Crystal record: MgLa2Y (C2/m)

The starting structure is a calculated one from the Alexandria database (agm005652908).

Our DFT code relaxed the cell in r2SCAN, with our DFT code's soft PAW datasets, plane waves to 500 eV, Gaussian smearing of 0.1 eV. That geometry also served for the hybrid HSE06 (our DFT code). A copy was also relaxed with PBEsol (our DFT code).

Computing times, on virtual CPUs of a shared AMD EPYC server
Method | k-points | One run
r2SCAN (our DFT code) | 7×7×4 | 1.7 min on 1 CPU
r2SCAN (VASP) | 7×7×4 | not given
PBEsol (our DFT code) | 7×7×4 | 53 s on 1 CPU
r2SCAN+SOC (our DFT code) | 7×7×4 | 63 s on 4 CPUs
HSE06 (our DFT code) | 7×7×4 | 52 s on 8 CPUs
HISS (our DFT code) | 7×7×4 | 50 s on 8 CPUs
One run is the wall time to compute the 8-atom cell from scratch, at fixed geometry with those k-points, plus any analysis of its bands, orbitals and charges, which differs between methods.

To within 0.02 Å, the relaxed crystal has the higher symmetry I4/mmm. In a test of crystals so near a higher symmetry, about one in twenty had stopped over 1 meV per atom short of its minimum. HSE06 tends to make a metal's bands too wide and its moments too large, so a GGA is often nearer to measurement. The density of states is a broadened average over interpolated bands, and can be 20% or more from the value at the Fermi level itself.

The crystal is monoclinic (C2/m). Its primitive cell in POSCAR format:
MgLa2Y
1.0
-5.3927 -0.0005 -0.0001
-0.0005 -5.3927 -0.0001
-2.6965 -2.6965 9.0716
Mg Y La
2 2 4
Direct
0.7502 0.2498 0.5
0.2498 0.7502 0.5
0.6429 0.6429 0.7141
0.3571 0.3571 0.2859
0 0.5 0
0.5 0 0
0.8659 0.8659 0.2679
0.1341 0.1341 0.7321

Property | Method and value
Formation energy (eV/atom) | r2SCAN gives −0.047, PBEsol gives −0.034
Volume per atom (Å³) | r2SCAN gives 32.98, PBEsol gives 30.81
Bulk modulus (GPa) | PBEsol gives 34
Density of states at E_F (states/eV per atom) | r2SCAN gives 1.19, HSE06 gives 1.01, PBEsol gives 1.19
Shear modulus (GPa) | PBEsol gives 21
Debye temperature from elasticity (K) | PBEsol gives 211

It has no band gap in r2SCAN, and the states at the Fermi level are mainly La d and Y d. It has none in HSE06 or HISS either.

At 0 K, PBEsol finds no imaginary vibration at the zone centre.